Relaxed structures: Pd5CoSn2

In Pd5CoSn2 at 2.5 GPa, every Co atom was replaced by Ag, Pt or Au. Each began in the structure of Pd5CoSn2, and the atoms and the lattice relaxed at 2.5 GPa within its symmetry.

Pd5AgSn2 (Pmm2), at 2.5 GPa, relaxed in PBE:
{"group": "Pmm2", "cell": {"a": 4.68, "b": 5.861, "c": 4.819}, "sites": [["Ag", "1c", 0.5, 0, 0.3003], ["Pd", "1b", 0, 0.5, 0.6915], ["Pd", "2g", 0, 0.2512, 0.1934], ["Pd", "2h", 0.5, 0.2511, 0.8052], ["Sn", "1a", 0, 0, 0.7048], ["Sn", "1d", 0.5, 0.5, 0.3062]]}

Pd5PtSn2 (Pmm2), at 2.5 GPa, relaxed in PBE:
{"group": "Pmm2", "cell": {"a": 4.642, "b": 5.765, "c": 4.859}, "sites": [["Pd", "1b", 0, 0.5, 0.6805], ["Pd", "2g", 0, 0.2489, 0.179], ["Pd", "2h", 0.5, 0.2503, 0.8219], ["Pt", "1c", 0.5, 0, 0.3185], ["Sn", "1a", 0, 0, 0.6812], ["Sn", "1d", 0.5, 0.5, 0.318]]}

Pd5AuSn2 (Pmm2), at 2.5 GPa, relaxed in PBE:
{"group": "Pmm2", "cell": {"a": 4.683, "b": 5.832, "c": 4.858}, "sites": [["Au", "1c", 0.5, 0, 0.3062], ["Pd", "1b", 0, 0.5, 0.685], ["Pd", "2g", 0, 0.2515, 0.1869], ["Pd", "2h", 0.5, 0.2515, 0.8118], ["Sn", "1a", 0, 0, 0.6992], ["Sn", "1d", 0.5, 0.5, 0.3122]]}
